Pd3Co5 (Pmm2)

Pd3Co5 was derived from Rh3Co5 (Pmm2; itself made from Co by substitution) by replacing Rh by Pd.

VASP relaxed the cell in PBEsol, with PBE PAW potentials (Co, Pd), a 500 eV cutoff, Gaussian smearing of 0.1 eV. That geometry also served for r2SCAN (VASP). A copy was also relaxed with the machine-learned potential MACE-MPA-0.

Computing times, on virtual CPUs of a shared Intel Xeon server
Method | k-points | One run
PBEsol (VASP) | 15×5×9 | 2.7 min on 8 CPUs
r2SCAN (VASP) | 15×5×9 | 11 min on 8 CPUs
MACE-MPA-0 | n/a | under 1 s on 1 CPU
One run is the wall time to compute the 8-atom cell from scratch, at fixed geometry with those k-points, plus any analysis of its bands, orbitals and charges, which differs between methods.

The density of states is a broadened average over interpolated bands, and can be 20% or more from the value at the Fermi level itself. The spins were started parallel, and another order may lie lower.

Formation energy (eV/atom): PBEsol gives 0.068, MACE-MPA-0 gives 0.071
Spin moment per atom (μB): PBEsol gives 1.25, r2SCAN gives 1.33
Volume per atom (Å³): PBEsol gives 12.13, MACE-MPA-0 gives 12.79
Bulk modulus (GPa): MACE-MPA-0 gives 175
Density of states at E_F (states/eV per atom): PBEsol gives 0.87, r2SCAN gives 0.60

It has no band gap in PBEsol, and the states at the Fermi level are mainly Co d.

At 0 K, MACE-MPA-0 finds no imaginary vibration in a supercell of 64 atoms. In PBEsol it is unstable against its elements.

data_Pd3Co5
_symmetry_space_group_name_H-M 'Pmm2'
_symmetry_Int_Tables_number 25
_cell_length_a 2.604
_cell_length_b 8.314
_cell_length_c 4.485
_cell_angle_alpha 90
_cell_angle_beta 90
_cell_angle_gamma 90
loop_
_atom_site_label
_atom_site_fract_x
_atom_site_fract_y
_atom_site_fract_z
Co1 0.5 0 0.6776
Co2 0 0.2373 0.8343
Co3 0 0 0.1475
Co4 0 0.5 0.1659
Pd1 0.5 0.5 0.6818
Pd2 0.5 0.2438 0.3293